Relaxed structures: Hf8Ti8Al31Ga

A second Ga atom was put on Al sites at different distances from the first, in Ga-doped HfTiAl4. All runs used one cell of 48 atoms, in which the atoms and the lattice relaxed.

Hf8Ti8Al31Ga (R3m), relaxed in r2SCAN:
{"group": "R3m", "cell": {"a": 10.382, "c": 25.398}, "sites": [["Al", "3a", 0, 0, 0.6876], ["Al", "9b", 0.0833, 0.1666, 0.1042], ["Al", "9b", 0.0834, 0.1668, 0.6042], ["Al", "9b", 0.1664, 0.0832, 0.2707], ["Al", "9b", 0.1666, 0.0833, 0.7709], ["Al", "9b", 0.1667, 0.3333, 0.5209], ["Al", "9b", 0.1667, 0.3334, 0.0209], ["Al", "18c", 0.0001, 0.2501, 0.9374], ["Al", "18c", 0.0834, 0.4164, 0.1043], ["Ga", "3a", 0, 0, 0.1875], ["Hf", "3a", 0, 0, 0.0001], ["Hf", "3a", 0, 0, 0.5], ["Hf", "9b", 0.0002, 0.5001, 0.4999], ["Hf", "9b", 0.0002, 0.5001, 0.9999], ["Ti", "3a", 0, 0, 0.3748], ["Ti", "3a", 0, 0, 0.875], ["Ti", "9b", 0.1669, 0.3337, 0.7086], ["Ti", "9b", 0.167, 0.3341, 0.2085]]}

Hf8Ti8Al31Ga (R3m), relaxed in PBEsol:
{"group": "R3m", "cell": {"a": 10.351, "c": 25.32}, "sites": [["Al", "3a", 0, 0, 0.6875], ["Al", "9b", 0.0833, 0.1665, 0.1042], ["Al", "9b", 0.0834, 0.1668, 0.6042], ["Al", "9b", 0.1664, 0.0832, 0.2706], ["Al", "9b", 0.1666, 0.0833, 0.7709], ["Al", "9b", 0.1667, 0.3333, 0.5209], ["Al", "9b", 0.1667, 0.3334, 0.0208], ["Al", "18c", 0.0001, 0.2501, 0.9374], ["Al", "18c", 0.0834, 0.4165, 0.1043], ["Ga", "3a", 0, 0, 0.1875], ["Hf", "3a", 0, 0, 0.0001], ["Hf", "3a", 0, 0, 0.5], ["Hf", "9b", 0.0001, 0.5001, 0.4999], ["Hf", "9b", 0.0003, 0.5001, 0.9999], ["Ti", "3a", 0, 0, 0.3748], ["Ti", "3a", 0, 0, 0.875], ["Ti", "9b", 0.1669, 0.3338, 0.7086], ["Ti", "9b", 0.167, 0.3339, 0.2085]]}

Hf4Ti4Al15Ga (Imm2), close pair, relaxed in r2SCAN:
{"group": "Imm2", "cell": {"a": 10.369, "b": 10.379, "c": 14.665}, "sites": [["Al", "4c", 0.1248, 0, 0.8126], ["Al", "4c", 0.1249, 0, 0.3125], ["Al", "4c", 0.125, 0.5, 0.8124], ["Al", "4d", 0, 0.1248, 0.6874], ["Al", "4d", 0, 0.1253, 0.1878], ["Al", "4d", 0, 0.3751, 0.6874], ["Al", "4d", 0, 0.3754, 0.1883], ["Al", "8e", 0.1249, 0.2502, 0.5622], ["Al", "8e", 0.1252, 0.2503, 0.0628], ["Al", "8e", 0.2498, 0.1253, 0.4374], ["Al", "8e", 0.2499, 0.3751, 0.4375], ["Ga", "4c", 0.1259, 0.5, 0.3122], ["Hf", "2a", 0, 0, 0.5], ["Hf", "2a", 0, 0, 0.9999], ["Hf", "2b", 0, 0.5, 0.0006], ["Hf", "2b", 0, 0.5, 0.5001], ["Hf", "8e", 0.2499, 0.25, 0.7501], ["Ti", "4c", 0.2496, 0.5, 0.6246], ["Ti", "4c", 0.2497, 0.5, 0.1247], ["Ti", "4d", 0, 0.2491, 0.375], ["Ti", "4d", 0, 0.2495, 0.8747]]}

Hf4Ti4Al15Ga (Imm2), close pair, relaxed in PBEsol:
{"group": "Imm2", "cell": {"a": 10.336, "b": 10.348, "c": 14.62}, "sites": [["Al", "4c", 0.1249, 0, 0.1874], ["Al", "4c", 0.1249, 0, 0.6875], ["Al", "4c", 0.125, 0.5, 0.1876], ["Al", "4d", 0, 0.1248, 0.3126], ["Al", "4d", 0, 0.1253, 0.8122], ["Al", "4d", 0, 0.375, 0.3126], ["Al", "4d", 0, 0.3754, 0.8116], ["Al", "8e", 0.1249, 0.2502, 0.4378], ["Al", "8e", 0.1251, 0.2503, 0.9372], ["Al", "8e", 0.2498, 0.3751, 0.5625], ["Al", "8e", 0.2498, 0.1252, 0.5626], ["Ga", "4c", 0.1258, 0.5, 0.6877], ["Hf", "2a", 0, 0, 0.0001], ["Hf", "2a", 0, 0, 0.5], ["Hf", "2b", 0, 0.5, 0.4999], ["Hf", "2b", 0, 0.5, 0.9994], ["Hf", "8e", 0.2499, 0.2499, 0.2498], ["Ti", "4c", 0.2496, 0.5, 0.3754], ["Ti", "4c", 0.2496, 0.5, 0.8753], ["Ti", "4d", 0, 0.2493, 0.6252], ["Ti", "4d", 0, 0.2494, 0.1253]]}

Hf4Ti4Al15Ga (P1), middle pair, relaxed in r2SCAN:
48
Lattice="0.0001 7.3402 7.3403 7.3342 0.0064 7.334 7.3342 7.334 0.0064" pbc="T T T"
Hf 3.671 3.667 0.006
Al 2.754 2.754 2.753
Al 4.584 4.582 2.758
Al 6.418 6.416 2.761
Al 8.253 8.253 2.759
Hf 0.005 3.67 3.667
Hf 3.668 7.334 3.674
Ga 4.587 2.756 4.586
Al 2.754 4.584 4.588
Al 8.251 6.42 4.59
Al 6.418 8.251 4.592
Ti 5.493 5.514 5.505
Ti 9.158 9.165 5.511
Al 6.42 2.758 6.419
Ga 8.248 4.589 6.419
Al 2.753 6.421 6.424
Al 10.084 6.425 6.421
Al 4.583 8.256 6.425
Al 11.919 8.258 6.423
Al 6.418 10.09 6.427
Al 8.253 11.921 6.428
Hf 7.334 0.012 7.332
Hf 3.672 3.673 7.339
Hf 7.335 7.343 7.34
Al 6.419 4.591 8.248
Al 8.252 2.762 8.25
Al 4.586 6.425 8.254
Al 11.915 6.423 8.257
Al 2.753 8.26 8.258
Al 10.083 8.256 8.255
Al 8.25 10.091 8.259
Al 6.418 11.922 8.264
Ti 9.172 5.505 9.184
Ti 5.502 9.175 9.167
Ti 12.836 9.181 9.165
Ti 9.166 12.84 9.186
Al 6.418 6.429 10.088
Al 8.248 8.26 10.092
Al 10.083 10.094 10.095
Al 11.918 11.926 10.094
Hf 7.339 11.01 11.007
Hf 11 14.672 11.016
Al 8.251 6.428 11.922
Al 6.418 8.265 11.925
Al 11.915 10.095 11.927
Al 10.083 11.929 11.929
Ti 9.162 9.173 12.84
Ti 12.826 12.85 12.846

Hf4Ti4Al15Ga (P1), middle pair, relaxed in PBEsol:
48
Lattice="0.0001 7.318 7.318 7.3117 0.0067 7.3114 7.3117 7.3114 0.0067" pbc="T T T"
Hf 3.66 3.656 0.006
Al 2.746 2.745 2.746
Al 4.571 4.568 2.75
Al 6.398 6.396 2.752
Al 8.227 8.228 2.751
Hf 0.005 3.659 3.656
Hf 3.657 7.31 3.663
Hf 10.967 7.31 3.666
Ga 4.573 2.748 4.572
Al 2.746 4.569 4.575
Al 8.225 6.4 4.577
Al 6.398 8.226 4.578
Ti 5.476 5.496 5.489
Ti 9.13 9.137 5.494
Al 6.4 2.751 6.398
Ga 8.223 4.576 6.399
Al 2.744 6.401 6.404
Al 10.052 6.404 6.402
Al 4.569 8.231 6.406
Al 11.882 8.233 6.403
Al 6.398 10.059 6.408
Al 8.228 11.884 6.409
Hf 7.311 0.013 7.309
Hf 3.662 3.662 7.317
Hf 7.313 7.321 7.316
Al 8.228 2.754 8.224
Al 6.4 4.579 8.222
Al 4.572 6.406 8.229
Al 11.878 6.403 8.232
Al 2.744 8.235 8.233
Al 10.052 8.231 8.23
Al 8.225 10.06 8.235
Al 6.398 11.886 8.239
Ti 5.484 9.149 9.14
Ti 12.797 9.153 9.137
Ti 9.143 5.488 9.155
Ti 9.138 12.8 9.159
Al 6.398 6.41 10.056
Al 8.223 8.236 10.061
Al 10.052 10.063 10.064
Al 11.881 11.89 10.063
Hf 7.317 10.977 10.975
Al 8.226 6.408 11.886
Al 6.398 8.241 11.888
Al 11.878 10.064 11.891
Al 10.051 11.892 11.893
Ti 9.132 9.147 12.801
Ti 12.786 12.811 12.807

Hf4Ti4Al15Ga (Cm), far pair, relaxed in r2SCAN:
{"group": "Cm", "cell": {"a": 14.668, "b": 10.381, "c": 5.181, "beta": 90.14}, "sites": [["Al", "2a", 0.3124, 0, 0.75], ["Al", "2a", 0.3124, 0, 0.2498], ["Al", "2a", 0.3126, 0.5, 0.7506], ["Al", "4b", 0.0625, 0.25, 0.2501], ["Al", "4b", 0.0625, 0.2501, 0.7499], ["Al", "4b", 0.1876, 0.1251, 0.0002], ["Al", "4b", 0.1877, 0.3753, 0], ["Al", "4b", 0.4374, 0.1253, 0.4996], ["Al", "4b", 0.4374, 0.3751, 0.5004], ["Ga", "2a", 0.3125, 0.5, 0.2501], ["Hf", "2a", 0.0001, 0, 0.9998], ["Hf", "2a", 0.0003, 0.5, 0.0003], ["Hf", "4b", 0.2501, 0.25, 0.5012], ["Ti", "2a", 0.1246, 0, 0.4996], ["Ti", "2a", 0.1247, 0.5, 0.5011], ["Ti", "4b", 0.3749, 0.2497, 0.9979]]}

Hf4Ti4Al15Ga (Cm), far pair, relaxed in PBEsol:
{"group": "Cm", "cell": {"a": 14.623, "b": 10.349, "c": 5.165, "beta": 90.15}, "sites": [["Al", "2a", 0.3124, 0, 0.7499], ["Al", "2a", 0.3124, 0, 0.2498], ["Al", "2a", 0.3126, 0.5, 0.7507], ["Al", "4b", 0.0625, 0.25, 0.2501], ["Al", "4b", 0.0625, 0.2501, 0.7499], ["Al", "4b", 0.1876, 0.1251, 0.0002], ["Al", "4b", 0.1878, 0.3753, 0.0002], ["Al", "4b", 0.4374, 0.3752, 0.5003], ["Al", "4b", 0.4374, 0.1252, 0.4996], ["Ga", "2a", 0.3125, 0.5, 0.2503], ["Hf", "2a", 0.0001, 0, 0.9999], ["Hf", "2a", 0.0003, 0.5, 0.0003], ["Hf", "4b", 0.2502, 0.2501, 0.5013], ["Ti", "2a", 0.1246, 0, 0.4996], ["Ti", "2a", 0.1248, 0.5, 0.5008], ["Ti", "4b", 0.3748, 0.2499, 0.9978]]}
